Relaxed structures: Cs2GeCl5Br

In Cs2GeCl5Br, one Br atom in 4 was replaced by Se, Te or I. All runs used one cell of 36 atoms, in which the atoms and the lattice relaxed.

Se substituting for Br in Cs2GeCl5Br (I4mm), 1 in 4, spin-polarized, relaxed in r2SCAN:
{"group": "I4mm", "cell": {"a": 10.562, "c": 20.368}, "sites": [["Br", "2a", 0, 0, 0.754], ["Br", "4b", 0, 0.5, 0.004], ["Cl", "2a", 0, 0, 0.485], ["Cl", "2a", 0, 0, 0.9897], ["Cl", "4b", 0, 0.5, 0.2391], ["Cl", "8d", 0, 0.2197, 0.8761], ["Cl", "8d", 0, 0.2239, 0.3736], ["Cl", "8d", 0, 0.2797, 0.126], ["Cl", "8d", 0, 0.2798, 0.6256], ["Cs", "8c", 0.2475, 0.2475, 0.7507], ["Cs", "8c", 0.2488, 0.2488, 0.4994], ["Ge", "2a", 0, 0, 0.372], ["Ge", "2a", 0, 0, 0.8769], ["Ge", "4b", 0, 0.5, 0.1262], ["Se", "2a", 0, 0, 0.2536]]}

Se substituting for Br in Cs2GeCl5Br (I4mm), 1 in 4, spin-polarized, relaxed in PBEsol:
{"group": "I4mm", "cell": {"a": 10.421, "c": 20.09}, "sites": [["Br", "2a", 0, 0, 0.7528], ["Br", "4b", 0, 0.5, 0.0029], ["Cl", "2a", 0, 0, 0.4859], ["Cl", "2a", 0, 0, 0.991], ["Cl", "4b", 0, 0.5, 0.2406], ["Cl", "8d", 0, 0.2223, 0.8762], ["Cl", "8d", 0, 0.2263, 0.3733], ["Cl", "8d", 0, 0.2771, 0.1263], ["Cl", "8d", 0, 0.2773, 0.6258], ["Cs", "8c", 0.2475, 0.2475, 0.7506], ["Cs", "8c", 0.2489, 0.2489, 0.4993], ["Ge", "2a", 0, 0, 0.3715], ["Ge", "2a", 0, 0, 0.8768], ["Ge", "4b", 0, 0.5, 0.1264], ["Se", "2a", 0, 0, 0.2518]]}

Te substituting for Br in Cs2GeCl5Br (I4mm), 1 in 4, spin-polarized, relaxed in r2SCAN:
{"group": "I4mm", "cell": {"a": 10.657, "c": 20.235}, "sites": [["Br", "2a", 0, 0, 0.7548], ["Br", "4b", 0, 0.5, 0.0032], ["Cl", "2a", 0, 0, 0.4848], ["Cl", "2a", 0, 0, 0.9921], ["Cl", "4b", 0, 0.5, 0.2396], ["Cl", "8d", 0, 0.2178, 0.8777], ["Cl", "8d", 0, 0.2235, 0.3734], ["Cl", "8d", 0, 0.2811, 0.6257], ["Cl", "8d", 0, 0.2819, 0.126], ["Cs", "8c", 0.2433, 0.2433, 0.7514], ["Cs", "8c", 0.2474, 0.2474, 0.4995], ["Ge", "2a", 0, 0, 0.3713], ["Ge", "2a", 0, 0, 0.8789], ["Ge", "4b", 0, 0.5, 0.1261], ["Te", "2a", 0, 0, 0.2411]]}

Te substituting for Br in Cs2GeCl5Br (I4mm), 1 in 4, spin-polarized, relaxed in PBEsol:
{"group": "I4mm", "cell": {"a": 10.51, "c": 19.923}, "sites": [["Br", "2a", 0, 0, 0.7536], ["Br", "4b", 0, 0.5, 0.0022], ["Cl", "2a", 0, 0, 0.4849], ["Cl", "2a", 0, 0, 0.9938], ["Cl", "4b", 0, 0.5, 0.2417], ["Cl", "8d", 0, 0.2205, 0.8779], ["Cl", "8d", 0, 0.2258, 0.372], ["Cl", "8d", 0, 0.2784, 0.626], ["Cl", "8d", 0, 0.2789, 0.127], ["Cs", "8c", 0.2435, 0.2435, 0.7515], ["Cs", "8c", 0.2472, 0.2472, 0.4994], ["Ge", "2a", 0, 0, 0.3697], ["Ge", "2a", 0, 0, 0.879], ["Ge", "4b", 0, 0.5, 0.1267], ["Te", "2a", 0, 0, 0.2377]]}

I substituting for Br in Cs2GeCl5Br (I4mm), 1 in 4, relaxed in r2SCAN:
{"group": "I4mm", "cell": {"a": 10.607, "c": 20.505}, "sites": [["Br", "2a", 0, 0, 0.7549], ["Br", "4b", 0, 0.5, 0.0033], ["Cl", "2a", 0, 0, 0.489], ["Cl", "2a", 0, 0, 0.9893], ["Cl", "4b", 0, 0.5, 0.2375], ["Cl", "8d", 0, 0.2188, 0.8764], ["Cl", "8d", 0, 0.2199, 0.3766], ["Cl", "8d", 0, 0.2805, 0.6248], ["Cl", "8d", 0, 0.2817, 0.1247], ["Cs", "8c", 0.2456, 0.2456, 0.7503], ["Cs", "8c", 0.2495, 0.2495, 0.5004], ["Ge", "2a", 0, 0, 0.377], ["Ge", "2a", 0, 0, 0.8771], ["Ge", "4b", 0, 0.5, 0.1249], ["I", "2a", 0, 0, 0.2444]]}

I substituting for Br in Cs2GeCl5Br (I4mm), 1 in 4, relaxed in PBEsol:
{"group": "I4mm", "cell": {"a": 10.465, "c": 20.243}, "sites": [["Br", "2a", 0, 0, 0.7537], ["Br", "4b", 0, 0.5, 0.0023], ["Cl", "2a", 0, 0, 0.49], ["Cl", "2a", 0, 0, 0.9903], ["Cl", "4b", 0, 0.5, 0.2388], ["Cl", "8d", 0, 0.2214, 0.8763], ["Cl", "8d", 0, 0.2223, 0.3764], ["Cl", "8d", 0, 0.278, 0.6249], ["Cl", "8d", 0, 0.279, 0.1249], ["Cs", "8c", 0.2457, 0.2457, 0.7503], ["Cs", "8c", 0.2495, 0.2495, 0.5003], ["Ge", "2a", 0, 0, 0.3767], ["Ge", "2a", 0, 0, 0.8769], ["Ge", "4b", 0, 0.5, 0.125], ["I", "2a", 0, 0, 0.2433]]}
